Relaxed structures: La2Pd6Zn

Films of La2Pd6Zn were cut with (0001), (10-10) or (10-11) faces. Each has the bulk's composition, and bare surfaces. Indices refer to the conventional cell of the ordered crystal (P-3m1). The in-plane lattice was held at the bulk's, and all atoms relaxed.

La2Pd6Zn (P-3m1), relaxed in r2SCAN+SOC:
{"group": "P-3m1", "cell": {"a": 5.766, "c": 5.91}, "sites": [["La", "2d", "1/3", "2/3", 0.1931], ["Pd", "6i", 0.1719, 0.3438, 0.6887], ["Zn", "1a", 0, 0, 0]]}

The (0001) surface of La2Pd6Zn (P-3m1), 11.7 Å film, relaxed in r2SCAN:
18
Lattice="5.7654 0 0 -2.8827 4.993 0 0 0 22.5239" pbc="T T F"
Pd 1.493 0.862 6.49
Pd 4.273 0.862 6.49
Pd 2.883 3.269 6.49
La 0 3.329 7.284
Zn 0 0 8.3
La 2.883 1.664 9.369
Pd 0 1.721 10.15
Pd -1.393 4.133 10.15
Pd 1.393 4.133 10.15
Pd 1.49 0.86 12.374
Pd 4.275 0.86 12.374
Pd 2.883 3.272 12.374
La 0 3.329 13.155
Zn 0 0 14.224
La 2.883 1.664 15.239
Pd 0 1.724 16.034
Pd -1.39 4.131 16.034
Pd 1.39 4.131 16.034

The (0001) surface of La2Pd6Zn (P-3m1), 11.7 Å film, relaxed in PBEsol:
18
Lattice="5.7037 0 0 -2.8518 4.9395 0 0 0 22.5239" pbc="T T F"
Pd 1.477 0.853 6.527
Pd 4.227 0.853 6.527
Pd 2.852 3.235 6.527
La 0 3.293 7.333
Zn 0 0 8.331
La 2.852 1.647 9.372
Pd 0 1.705 10.171
Pd -1.376 4.087 10.171
Pd 1.376 4.087 10.171
Pd 1.476 0.852 12.353
Pd 4.227 0.852 12.353
Pd 2.852 3.235 12.353
La 0 3.293 13.152
Zn 0 0 14.192
La 2.852 1.647 15.191
Pd 0 1.705 15.997
Pd -1.375 4.087 15.997
Pd 1.375 4.087 15.997

The (0001) surface of La2Pd6Zn (P-3m1), 11.7 Å film, relaxed in r2SCAN+SOC:
18
Lattice="5.7657 0 0 -2.8829 4.9933 0 0 0 22.5239" pbc="T T F"
Pd 1.493 0.862 6.49
Pd 4.273 0.862 6.49
Pd 2.883 3.27 6.49
La 0 3.329 7.287
Zn 0 0 8.301
La 2.883 1.664 9.368
Pd 0 1.721 10.151
Pd -1.393 4.133 10.151
Pd 1.393 4.133 10.151
Pd 1.49 0.86 12.373
Pd 4.275 0.86 12.373
Pd 2.883 3.272 12.373
La 0 3.329 13.156
Zn 0 0 14.223
La 2.883 1.664 15.237
Pd 0 1.724 16.034
Pd -1.39 4.131 16.034
Pd 1.39 4.131 16.034

The (10-10) surface of La2Pd6Zn (P-3m1), 9.9 Å film, relaxed in r2SCAN:
18
Lattice="5.7654 0 0 0 5.9113 0 0 0 21.338" pbc="T T F"
La 0 1.169 6.603
Pd 2.883 2.061 6.719
Pd 1.364 4.229 7.277
Pd 4.401 4.229 7.277
Zn 2.883 0.063 8.183
Pd 1.362 1.907 9.031
Pd 4.403 1.907 9.031
La 0 4.796 9.79
Pd 2.883 4.115 9.898
Pd 0 1.796 11.44
La 2.883 1.115 11.548
Pd 1.52 4.004 12.307
Pd 4.245 4.004 12.307
Zn 0 5.849 13.155
Pd 1.519 1.683 14.061
Pd 4.247 1.683 14.061
Pd 0 3.85 14.619
La 2.883 4.742 14.735

The (10-10) surface of La2Pd6Zn (P-3m1), 9.9 Å film, relaxed in PBEsol:
18
Lattice="5.7037 0 0 0 5.8602 0 0 0 21.338" pbc="T T F"
La 0 1.131 6.643
Pd 2.852 2.014 6.735
Pd 1.353 4.16 7.32
Pd 4.351 4.16 7.32
Zn 2.852 0.049 8.219
Pd 1.35 1.895 9.041
Pd 4.354 1.895 9.041
La 0 4.762 9.807
Pd 2.852 4.062 9.917
Pd 0 1.798 11.421
La 2.852 1.099 11.531
Pd 1.502 3.965 12.297
Pd 4.202 3.965 12.297
Zn 0 5.811 13.119
Pd 1.499 1.7 14.018
Pd 4.205 1.7 14.018
Pd 0 3.846 14.603
La 2.852 4.729 14.695

The (10-10) surface of La2Pd6Zn (P-3m1), 9.9 Å film, relaxed in r2SCAN+SOC:
18
Lattice="5.7657 0 0 0 5.9106 0 0 0 21.338" pbc="T T F"
La 0 1.166 6.602
Pd 2.883 2.061 6.72
Pd 1.364 4.227 7.277
Pd 4.402 4.227 7.277
Zn 2.883 0.062 8.182
Pd 1.362 1.907 9.031
Pd 4.403 1.907 9.031
La 0 4.798 9.791
Pd 2.883 4.114 9.898
Pd 0 1.797 11.44
La 2.883 1.113 11.547
Pd 1.521 4.003 12.307
Pd 4.245 4.003 12.307
Zn 0 5.848 13.155
Pd 1.519 1.684 14.06
Pd 4.247 1.684 14.06
Pd 0 3.85 14.618
La 2.883 4.745 14.736

The (10-11) surface of La2Pd6Zn (P-3m1), 7.6 Å film, relaxed in r2SCAN:
18
Lattice="8.2573 -0.0032 0 -2.0107 5.4034 0 0 0 20.3699" pbc="T T F"
La -0.714 2.81 6.874
Pd 0.496 0.185 7.3
Zn 4.399 1.637 7.914
Pd 2.029 2.359 7.959
Pd 1.066 4.944 7.959
Pd 6.625 0.916 8.792
Pd 5.612 3.638 8.792
Pd -0.027 3.066 9.811
La 1.411 0.525 10.209
La 3.05 4.211 10.161
Pd 4.488 1.67 10.559
Pd 7.106 1.095 11.578
Pd 6.093 3.817 11.578
Pd 2.432 2.377 12.411
Pd 1.384 5.195 12.411
Zn 0.062 3.099 12.456
Pd 3.965 4.551 13.07
La 5.175 1.926 13.495

The (10-11) surface of La2Pd6Zn (P-3m1), 7.6 Å film, relaxed in PBEsol:
18
Lattice="8.1777 0.0001 0 -1.9892 5.3456 0 0 0 20.3699" pbc="T T F"
La -0.567 2.832 6.938
Pd 0.569 0.212 7.331
Zn 4.461 1.66 7.805
Pd 2.095 2.344 8.066
Pd 1.128 4.941 8.066
Pd 6.625 0.943 8.803
Pd 5.63 3.617 8.803
Pd 0.018 3.05 9.898
La 3.078 4.188 10.147
La 1.341 0.499 10.223
Pd 4.402 1.638 10.472
Pd 6.968 1.071 11.567
Pd 5.973 3.745 11.567
Pd 2.325 2.344 12.304
Pd 1.303 5.092 12.304
Zn -0.041 3.028 12.565
Pd 3.851 4.476 13.039
La 4.987 1.856 13.432

The (10-11) surface of La2Pd6Zn (P-3m1), 7.6 Å film, relaxed in r2SCAN+SOC:
18
Lattice="8.257 -0.0034 0 -2.0108 5.4037 0 0 0 20.3699" pbc="T T F"
La -0.714 2.81 6.873
Pd 0.497 0.185 7.303
Zn 4.399 1.637 7.915
Pd 2.029 2.359 7.957
Pd 1.067 4.945 7.957
Pd 6.625 0.916 8.793
Pd 5.612 3.638 8.793
Pd -0.027 3.066 9.809
La 1.412 0.526 10.209
La 3.048 4.21 10.161
Pd 4.488 1.67 10.561
Pd 7.106 1.094 11.576
Pd 6.093 3.817 11.576
Pd 2.432 2.377 12.413
Pd 1.383 5.195 12.413
Zn 0.062 3.099 12.455
Pd 3.964 4.551 13.067
La 5.175 1.926 13.497
